Orthorhombic MnFe2Au from first principles

This crystal was modelled from MnCo2Au (Pmm2; itself made from NiFe by substitution) by replacing Co by Fe.

PBE: plane-wave DFT (VASP), gave the structure
r2SCAN: meta-GGA DFT (VASP), at the PBE geometry
LDA (VWN): all-electron DFT (FLEUR), at the PBE geometry

Computing times, on virtual CPUs of a shared server
Method | k-points | One run
PBE (VASP) | 13×12×7 | not given
LDA (VWN) (FLEUR) | 13×12×7 | 15 min on 4 CPUs
r2SCAN (VASP) | 13×12×7 | not given
One run is the wall time to compute the 4-atom cell from scratch, at fixed geometry with those k-points, plus any analysis of its bands, orbitals and charges, which differs between methods.

The relaxed crystal lies within 0.1 Å of the higher symmetry P4mm. In a test of crystals so near a higher symmetry, about one in twenty had stopped over 1 meV per atom short of its minimum. The density of states is a broadened average over interpolated bands, and can be 20% or more from the value at the Fermi level itself. The formation energy's elemental references include antiferromagnetic fcc Mn. The Fermi velocity is from interpolated bands, which at times puts it 10 to 20% too low. Bulk MnFe2Au was computed with parallel spins. At its relaxed geometry under PBE, the lower of two antiparallel starts ends about 25 meV per magnetic atom lower, so the moment, gap and stability given are not the ground state's.

The crystal is orthorhombic, Pmm2 (No. 25), with a = 2.999 Å, b = 3.035 Å, c = 6.120 Å. Its sites are Mn 1a (0, 0, 0.975); Fe 1a (0, 0, 0.534), 1d (1/2, 1/2, 0.737); Au 1d (1/2, 1/2, 0.254).

In PBE it is unstable against its elements.

Formation energy (eV/atom): PBE gives 0.111
Spin moment per atom (μB): PBE gives 2.20, r2SCAN gives 2.38, LDA (VWN) gives 2.13
Volume per atom (Å³): PBE gives 13.93
Density of states at E_F (states/eV per atom): PBE gives 0.88, r2SCAN gives 0.54, LDA (VWN) gives 1.05
Mean Fermi velocity (10⁵ m/s): PBE gives 2.8, r2SCAN gives 4.7, LDA (VWN) gives 2.4

It has no band gap in PBE, and the states at the Fermi level are mainly Fe d and Mn d. The machine-learned potential SevenNet-0 has no result, as it relaxes the parent to another structure.